Relaxed structures: C4N5S3

In C4N5S3, every S atom was replaced by O, Se or Te. Each began in the structure of C4N5S3, and the atoms and the lattice relaxed within its symmetry.

C4N5S3 (P-1), relaxed in optPBE-vdW (VASP):
{"group": "P-1", "cell": {"a": 4.219, "b": 8.555, "c": 10.123, "alpha": 69.62, "beta": 89.2, "gamma": 86.71}, "sites": [["C", "2i", 0.1953, 0.7855, 0.6688], ["C", "2i", 0.3156, 0.6622, 0.7993], ["C", "2i", 0.4212, 0.14, 0.1547], ["C", "2i", 0.4514, 0.9845, 0.7153], ["N", "2i", 0.0278, 0.4941, 0.3176], ["N", "2i", 0.2306, 0.0771, 0.0825], ["N", "2i", 0.2589, 0.9462, 0.6259], ["N", "2i", 0.4551, 0.8605, 0.3067], ["N", "2i", 0.4914, 0.3036, 0.1123], ["S", "2i", 0.0376, 0.2998, 0.4266], ["S", "2i", 0.1818, 0.4647, 0.8269], ["S", "2i", 0.2252, 0.8757, 0.1734]]}

C4N5Se3 (P-1), relaxed in optPBE-vdW (VASP):
{"group": "P-1", "cell": {"a": 4.378, "b": 8.714, "c": 10.337, "alpha": 109.21, "beta": 90.21, "gamma": 94.46}, "sites": [["C", "2i", 0.2066, 0.2103, 0.6716], ["C", "2i", 0.3224, 0.3277, 0.8001], ["C", "2i", 0.4126, 0.8653, 0.1549], ["C", "2i", 0.4641, 0.0144, 0.7153], ["N", "2i", 0.0449, 0.4999, 0.3164], ["N", "2i", 0.2267, 0.9182, 0.0788], ["N", "2i", 0.2736, 0.0561, 0.6295], ["N", "2i", 0.4543, 0.1376, 0.3143], ["N", "2i", 0.4897, 0.7074, 0.1146], ["Se", "2i", 0.0486, 0.7066, 0.4361], ["Se", "2i", 0.1826, 0.5403, 0.8404], ["Se", "2i", 0.2058, 0.1364, 0.1721]]}

C4N5Se3 (P-1), relaxed in HSE06+D3(BJ) (our DFT code):
{"group": "P-1", "cell": {"a": 4.23, "b": 8.537, "c": 10.141, "alpha": 70.69, "beta": 89.72, "gamma": 85.47}, "sites": [["C", "2i", 0.2044, 0.7885, 0.6705], ["C", "2i", 0.321, 0.6694, 0.8008], ["C", "2i", 0.4111, 0.1353, 0.154], ["C", "2i", 0.4648, 0.9861, 0.7148], ["N", "2i", 0.0492, 0.5002, 0.3159], ["N", "2i", 0.2248, 0.0793, 0.0789], ["N", "2i", 0.2736, 0.9441, 0.628], ["N", "2i", 0.4505, 0.8611, 0.3131], ["N", "2i", 0.4883, 0.2949, 0.1134], ["Se", "2i", 0.0512, 0.2955, 0.4358], ["Se", "2i", 0.1766, 0.458, 0.8396], ["Se", "2i", 0.2042, 0.8625, 0.1717]]}

C4N5Te3 (P-1), relaxed in optPBE-vdW (VASP):
{"group": "P-1", "cell": {"a": 4.5, "b": 9.217, "c": 10.415, "alpha": 102.33, "beta": 94.67, "gamma": 96.91}, "sites": [["C", "2i", 0.2407, 0.1827, 0.6647], ["C", "2i", 0.3645, 0.8919, 0.1543], ["C", "2i", 0.3707, 0.2855, 0.7865], ["C", "2i", 0.4994, 0.9986, 0.722], ["N", "2i", 0.0071, 0.5265, 0.3462], ["N", "2i", 0.1758, 0.9384, 0.0721], ["N", "2i", 0.3009, 0.0421, 0.6344], ["N", "2i", 0.4313, 0.1394, 0.2998], ["N", "2i", 0.4366, 0.75, 0.1251], ["Te", "2i", 0.0368, 0.7289, 0.4675], ["Te", "2i", 0.1417, 0.1592, 0.1433], ["Te", "2i", 0.2414, 0.5025, 0.8263]]}

C4N5Te3 (P-1), relaxed in HSE06+D3(BJ) (our DFT code):
{"group": "P-1", "cell": {"a": 4.316, "b": 8.925, "c": 10.117, "alpha": 102.37, "beta": 93.22, "gamma": 97.63}, "sites": [["C", "2i", 0.2468, 0.1871, 0.6614], ["C", "2i", 0.3593, 0.8885, 0.1544], ["C", "2i", 0.3707, 0.2918, 0.7864], ["C", "2i", 0.4904, 0.9998, 0.2816], ["N", "2i", 0.0079, 0.5232, 0.3469], ["N", "2i", 0.1714, 0.9375, 0.072], ["N", "2i", 0.3126, 0.0441, 0.6294], ["N", "2i", 0.4149, 0.1397, 0.3024], ["N", "2i", 0.4357, 0.7446, 0.124], ["Te", "2i", 0.0253, 0.7237, 0.4713], ["Te", "2i", 0.1348, 0.1605, 0.1433], ["Te", "2i", 0.2321, 0.5089, 0.8271]]}

C4N5Se3 (P-1), held on the lattice of C4N5S3, relaxed in optPBE-vdW (VASP):
{"group": "P-1", "cell": {"a": 4.222, "b": 8.562, "c": 10.111, "alpha": 69.6, "beta": 89.14, "gamma": 86.82}, "sites": [["C", "2i", 0.1988, 0.7899, 0.6696], ["C", "2i", 0.3166, 0.6686, 0.8003], ["C", "2i", 0.4103, 0.1341, 0.1541], ["C", "2i", 0.4635, 0.9907, 0.7142], ["N", "2i", 0.0558, 0.508, 0.3166], ["N", "2i", 0.2198, 0.0803, 0.0769], ["N", "2i", 0.2677, 0.9493, 0.627], ["N", "2i", 0.4527, 0.8526, 0.3152], ["N", "2i", 0.4901, 0.2964, 0.1128], ["Se", "2i", 0.0583, 0.2956, 0.4402], ["Se", "2i", 0.1753, 0.4501, 0.8435], ["Se", "2i", 0.1995, 0.8554, 0.1702]]}

C4N5Se3 (P-1), held on the lattice of C4N5S3, relaxed in HSE06+D3(BJ) (our DFT code):
{"group": "P-1", "cell": {"a": 4.128, "b": 8.42, "c": 9.997, "alpha": 69.61, "beta": 89.21, "gamma": 86.79}, "sites": [["C", "2i", 0.1966, 0.7889, 0.6692], ["C", "2i", 0.315, 0.6665, 0.801], ["C", "2i", 0.4102, 0.1347, 0.1535], ["C", "2i", 0.4638, 0.9906, 0.7139], ["N", "2i", 0.06, 0.5067, 0.3154], ["N", "2i", 0.22, 0.0781, 0.0775], ["N", "2i", 0.2676, 0.9489, 0.6263], ["N", "2i", 0.4487, 0.8531, 0.314], ["N", "2i", 0.4899, 0.2979, 0.1121], ["Se", "2i", 0.0616, 0.2972, 0.4382], ["Se", "2i", 0.1697, 0.4501, 0.8423], ["Se", "2i", 0.1988, 0.8559, 0.1705]]}
